Relaxed structures: GeC

A second layer was laid on a sheet of GeC, in different stackings. The atoms and the in-plane lattice relaxed, and the threefold axis kept the layers from sliding.

A sheet of GeC, two layers, parallel, C over Ge, relaxed in rev-vdW-DF2 (Quantum ESPRESSO):
4
Lattice="3.2298 0 0 -1.6149 2.7971 0 0 0 16.4" pbc="T T F"
C 0 0 6.444
Ge 0 1.865 6.454
Ge 1.615 0.932 9.948
C 0 1.865 9.954

A sheet of GeC, two layers, turned 180°, C over a hollow, relaxed in rev-vdW-DF2 (Quantum ESPRESSO):
4
Lattice="3.2296 0 0 -1.6148 2.7969 0 0 0 16.4" pbc="T T F"
C 0 0 6.394
Ge 0 1.865 6.418
C 1.615 0.932 10.006
Ge 0 1.865 9.982
